Monoclinic In6Se3TeS2 from first principles

In6Se3TeS2 was built from In2SeS (R3m; itself made from InSe by substitution) by replacing 33.3% of the S by Te in an ordered pattern.

How was it computed?
Our DFT code relaxed the cell in PBE+D3(BJ), with our DFT code's soft PAW datasets, plane waves to 420 eV, Gaussian smearing of 0.02 eV. That geometry also served for the hybrid HSE06 (VASP). A copy was also relaxed with the machine-learned potential PET-OMat-S+D3(BJ).

Computing times, on virtual CPUs of a shared Intel Xeon (Granite Rapids) server
Method | k-points | One run
PBE+D3(BJ) (our DFT code) | 4×4×3 | 3.4 min on 1 CPU
r2SCAN+rVV10 (our DFT code) | 4×4×3 | 2.5 min on 1 CPU
HSE06 (VASP) | 2×2×2 | not given
PET-OMat-S+D3(BJ) | n/a | 1.2 s on 1 CPU
One run is the wall time to compute the 12-atom cell from scratch, at fixed geometry with those k-points, plus any analysis of its bands, orbitals and charges, which differs between methods.

Spin-orbit coupling is left out of the properties listed below, though the crystal holds Te. The formation energy's elemental references include the S8 molecule.

Where are the atoms?
The crystal is monoclinic, Cm (No. 8), with a = 6.979 Å, b = 12.081 Å, c = 8.674 Å, β = 105.2°. Its sites are Te 2a (0.833, 0, 0.508); S 4b (0.322, 0.1663, 0.475); Se 2a (0.620, 0, 0.857), 4b (0.118, 0.1675, 0.844); In 2a (0.127, 0, 0.335), 4b (0.103, 0.3249, 0.337), 2a (0.008, 0, 0.001), 4b (0.499, 0.1696, 0.003).

What is known of its stability?
At 0 K, PBE+D3(BJ) finds no imaginary vibration at the zone centre.

What does the calculation predict?
Method | Band gap (eV) | Formation energy (eV/atom) | Volume per atom (Å³) | Bulk modulus (GPa)
PBE+D3(BJ) | 0.48 | −0.479 | 29.41 | 26
HSE06 | 1.21 | n/a | n/a | n/a
PET-OMat-S+D3(BJ) | n/a | −0.487 | 29.39 | 26

In PBE+D3(BJ) the gap is direct in this ordered cell; the valence edge is mainly Se p, S p and In p; the conduction edge is mainly In s and Se p. r2SCAN+rVV10 in our DFT code disagrees on the formation energy, giving −0.643 eV/atom.